CdGe2Sn3Se6 (C2/m)

This crystal was built from PbSnSe2 (P4/mmm) by replacing Pb by Cd, then replacing 66.7% of the Cd by Ge in an ordered pattern.

We optimised the atoms and lattice with plane-wave r2SCAN in our DFT code, keeping the symmetry. We then ran the hybrid HSE06 (VASP) on the result. For comparison we relaxed it with PBEsol (our DFT code) and the machine-learned potential PET-OMAD-S.

Computing times, on virtual CPUs of a shared AMD EPYC server
Method | k-points | One run
r2SCAN (our DFT code) | 6×6×4 | 78 s on 2 CPUs
PBEsol (our DFT code) | 6×6×4 | 95 s on 1 CPU
r2SCAN (our DFT code, second run) | 6×6×4 | 2.2 min on 6 CPUs
HSE06 (VASP) | 6×6×4 | not given
PET-OMAD-S | n/a | under 1 s on 1 CPU
One run is the wall time to compute the 12-atom cell from scratch, at fixed geometry with those k-points, plus any analysis of its bands, orbitals and charges, which differs between methods. HSE06 (VASP) takes its exact exchange from every second k-point along each axis.

A machine-learned potential finds that this structure, once disturbed, distorts and gains at least 20 meV per atom. HSE06 tends to make a metal's bands too wide and its moments too large, so a GGA is often nearer to measurement. The density of states is a broadened average over interpolated bands, and can be 20% or more from the value at the Fermi level itself.

The crystal is monoclinic, C2/m (No. 12), with a = 13.023 Å, b = 5.847 Å, c = 8.346 Å, β = 107.8°. Its sites are Se 2b (0, 1/2, 0), 4i (0.1579, 0, 0.340), 2d (0, 1/2, 1/2), 4i (0.8255, 0, 0.152); Sn 4i (0.3345, 0, 0.657), 2a (0, 0, 0); Ge 4i (0.3330, 0, 0.145); Cd 2c (0, 0, 1/2).

At 0 K, r2SCAN finds it unstable, with imaginary vibration at the zone centre (down to 123i cm⁻¹).

Formation energy (eV/atom): r2SCAN gives −0.326, PBEsol gives −0.349, PET-OMAD-S gives −0.360
Volume per atom (Å³): r2SCAN gives 25.21, PBEsol gives 24.12, PET-OMAD-S gives 24.03
Density of states within 0.4 eV of E_F (states/eV per atom): r2SCAN gives 0.13, HSE06 gives 0.08, PBEsol gives 0.18

It has no band gap in r2SCAN. It has none in HSE06 either.